Relaxed structures: BaIn4Bi2

In BaIn4Bi2, every Ba atom was replaced by Ca or Sr. Each began in the structure of BaIn4Bi2, and the atoms and the lattice relaxed within its symmetry.

BaIn4Bi2 (C2/m), relaxed in PBEsol (our DFT code):
{"group": "C2/m", "cell": {"a": 11.476, "b": 4.553, "c": 8.282, "beta": 103.29}, "sites": [["Ba", "2a", 0, 0, 0], ["Bi", "4i", 0.238, 0.5, 0.2086], ["In", "4i", 0.0577, 0.5, 0.6947], ["In", "4i", 0.1372, 0, 0.425]]}

BaIn4Bi2 (C2/m), relaxed in N12 (VASP):
{"group": "C2/m", "cell": {"a": 11.552, "b": 4.543, "c": 8.15, "beta": 102.05}, "sites": [["Ba", "2a", 0, 0, 0], ["Bi", "4i", 0.2354, 0.5, 0.1912], ["In", "4i", 0.0604, 0.5, 0.6928], ["In", "4i", 0.1418, 0, 0.4291]]}

BaIn4Bi2 (C2/m), relaxed in HSE06 (our DFT code):
{"group": "C2/m", "cell": {"a": 11.607, "b": 4.647, "c": 8.536, "beta": 103.7}, "sites": [["Ba", "2a", 0, 0, 0], ["Bi", "4i", 0.2371, 0.5, 0.2254], ["In", "4i", 0.0608, 0.5, 0.6949], ["In", "4i", 0.1341, 0, 0.4233]]}

BaIn4Bi2 (C2/m), relaxed in HSEsol+SOC (our DFT code):
{"group": "C2/m", "cell": {"a": 11.566, "b": 4.502, "c": 8.378, "beta": 103.46}, "sites": [["Ba", "2a", 0, 0, 0], ["Bi", "4i", 0.2407, 0.5, 0.2102], ["In", "4i", 0.0552, 0.5, 0.691], ["In", "4i", 0.1391, 0, 0.4257]]}

BaIn4Bi2 (C2/m), relaxed in WC (SIESTA):
{"group": "C2/m", "cell": {"a": 11.603, "b": 4.571, "c": 8.304, "beta": 103.87}, "sites": [["Ba", "2a", 0, 0, 0], ["Bi", "4i", 0.2392, 0.5, 0.2032], ["In", "4i", 0.0567, 0.5, 0.6947], ["In", "4i", 0.139, 0, 0.4237]]}

CaIn4Bi2 (C2/m), relaxed in PBEsol (our DFT code):
{"group": "C2/m", "cell": {"a": 11.108, "b": 4.461, "c": 7.906, "beta": 102.65}, "sites": [["Bi", "4i", 0.229, 0.5, 0.1521], ["Ca", "2a", 0, 0, 0], ["In", "4i", 0.0554, 0.5, 0.6998], ["In", "4i", 0.1494, 0, 0.4299]]}

CaIn4Bi2 (C2/m), relaxed in N12 (VASP):
{"group": "C2/m", "cell": {"a": 11.103, "b": 4.499, "c": 7.841, "beta": 101.81}, "sites": [["Bi", "4i", 0.2262, 0.5, 0.1519], ["Ca", "2a", 0, 0, 0], ["In", "4i", 0.0585, 0.5, 0.7013], ["In", "4i", 0.1474, 0, 0.432]]}

CaIn4Bi2 (C2/m), relaxed in r2SCAN (our DFT code):
{"group": "C2/m", "cell": {"a": 11.695, "b": 4.477, "c": 7.98, "beta": 106.55}, "sites": [["Bi", "4i", 0.2332, 0.5, 0.1819], ["Ca", "2a", 0, 0, 0], ["In", "4i", 0.0527, 0.5, 0.7068], ["In", "4i", 0.1414, 0, 0.4211]]}

CaIn4Bi2 (C2/m), relaxed in HSE06 (our DFT code):
{"group": "C2/m", "cell": {"a": 11.24, "b": 4.532, "c": 8.024, "beta": 103.6}, "sites": [["Bi", "4i", 0.2322, 0.5, 0.1563], ["Ca", "2a", 0, 0, 0], ["In", "4i", 0.054, 0.5, 0.7009], ["In", "4i", 0.1495, 0, 0.4287]]}

CaIn4Bi2 (C2/m), relaxed in HSEsol+SOC (our DFT code):
{"group": "C2/m", "cell": {"a": 11.042, "b": 4.462, "c": 8.013, "beta": 103.05}, "sites": [["Bi", "4i", 0.2307, 0.5, 0.1558], ["Ca", "2a", 0, 0, 0], ["In", "4i", 0.0539, 0.5, 0.6978], ["In", "4i", 0.1499, 0, 0.43]]}

CaIn4Bi2 (C2/m), relaxed in WC (SIESTA):
{"group": "C2/m", "cell": {"a": 11.194, "b": 4.491, "c": 7.985, "beta": 103.48}, "sites": [["Bi", "4i", 0.2298, 0.5, 0.1537], ["Ca", "2a", 0, 0, 0], ["In", "4i", 0.0524, 0.5, 0.7], ["In", "4i", 0.1497, 0, 0.4294]]}

SrIn4Bi2 (C2/m), relaxed in N12 (VASP):
{"group": "C2/m", "cell": {"a": 11.397, "b": 4.475, "c": 7.965, "beta": 101.27}, "sites": [["Bi", "4i", 0.2307, 0.5, 0.1574], ["In", "4i", 0.0611, 0.5, 0.6946], ["In", "4i", 0.1485, 0, 0.4332], ["Sr", "2a", 0, 0, 0]]}

SrIn4Bi2 (C2/m), relaxed in r2SCAN (our DFT code):
{"group": "C2/m", "cell": {"a": 11.743, "b": 4.51, "c": 8.235, "beta": 104.85}, "sites": [["Bi", "4i", 0.2398, 0.5, 0.2035], ["In", "4i", 0.0528, 0.5, 0.6979], ["In", "4i", 0.1386, 0, 0.422], ["Sr", "2a", 0, 0, 0]]}

SrIn4Bi2 (C2/m), relaxed in HSE06 (our DFT code):
{"group": "C2/m", "cell": {"a": 11.649, "b": 4.553, "c": 8.148, "beta": 104.23}, "sites": [["Bi", "4i", 0.2368, 0.5, 0.1951], ["In", "4i", 0.0576, 0.5, 0.7014], ["In", "4i", 0.1397, 0, 0.425], ["Sr", "2a", 0, 0, 0]]}

SrIn4Bi2 (C2/m), relaxed in HSEsol+SOC (our DFT code):
{"group": "C2/m", "cell": {"a": 11.52, "b": 4.412, "c": 8.063, "beta": 102.77}, "sites": [["Bi", "4i", 0.2367, 0.5, 0.1747], ["In", "4i", 0.0547, 0.5, 0.693], ["In", "4i", 0.1468, 0, 0.4298], ["Sr", "2a", 0, 0, 0]]}

SrIn4Bi2 (C2/m), relaxed in WC (SIESTA):
{"group": "C2/m", "cell": {"a": 11.466, "b": 4.472, "c": 8.104, "beta": 102.94}, "sites": [["Bi", "4i", 0.2346, 0.5, 0.1607], ["In", "4i", 0.0557, 0.5, 0.6933], ["In", "4i", 0.1503, 0, 0.4296], ["Sr", "2a", 0, 0, 0]]}

SrIn4Bi2 (C2/m), held on the lattice of BaIn4Bi2, relaxed in PBEsol (our DFT code):
{"group": "C2/m", "cell": {"a": 11.475, "b": 4.553, "c": 8.282, "beta": 103.29}, "sites": [["Bi", "4i", 0.2357, 0.5, 0.1595], ["In", "4i", 0.0595, 0.5, 0.6919], ["In", "4i", 0.1516, 0, 0.4295], ["Sr", "2a", 0, 0, 0]]}

SrIn4Bi2 (C2/m), held on the lattice of BaIn4Bi2, relaxed in N12 (VASP):
{"group": "C2/m", "cell": {"a": 11.553, "b": 4.543, "c": 8.149, "beta": 102.05}, "sites": [["Bi", "4i", 0.2321, 0.5, 0.1572], ["In", "4i", 0.0615, 0.5, 0.6936], ["In", "4i", 0.1494, 0, 0.4334], ["Sr", "2a", 0, 0, 0]]}

SrIn4Bi2 (C2/m), held on the lattice of BaIn4Bi2, relaxed in r2SCAN (our DFT code):
{"group": "C2/m", "cell": {"a": 11.716, "b": 4.578, "c": 8.586, "beta": 103.72}, "sites": [["Bi", "4i", 0.2408, 0.5, 0.2214], ["In", "4i", 0.0533, 0.5, 0.6961], ["In", "4i", 0.1336, 0, 0.422], ["Sr", "2a", 0, 0, 0]]}

SrIn4Bi2 (C2/m), held on the lattice of BaIn4Bi2, relaxed in HSE06 (our DFT code):
{"group": "C2/m", "cell": {"a": 11.605, "b": 4.647, "c": 8.537, "beta": 103.71}, "sites": [["Bi", "4i", 0.2352, 0.5, 0.2194], ["In", "4i", 0.0608, 0.5, 0.7012], ["In", "4i", 0.1327, 0, 0.4239], ["Sr", "2a", 0, 0, 0]]}

SrIn4Bi2 (C2/m), held on the lattice of BaIn4Bi2, relaxed in HSEsol+SOC (our DFT code):
{"group": "C2/m", "cell": {"a": 11.563, "b": 4.503, "c": 8.379, "beta": 103.47}, "sites": [["Bi", "4i", 0.2392, 0.5, 0.1905], ["In", "4i", 0.0535, 0.5, 0.6929], ["In", "4i", 0.1439, 0, 0.4283], ["Sr", "2a", 0, 0, 0]]}

SrIn4Bi2 (C2/m), held on the lattice of BaIn4Bi2, relaxed in WC (SIESTA):
{"group": "C2/m", "cell": {"a": 11.604, "b": 4.57, "c": 8.304, "beta": 103.87}, "sites": [["Bi", "4i", 0.236, 0.5, 0.1616], ["In", "4i", 0.0556, 0.5, 0.6933], ["In", "4i", 0.1513, 0, 0.4296], ["Sr", "2a", 0, 0, 0]]}
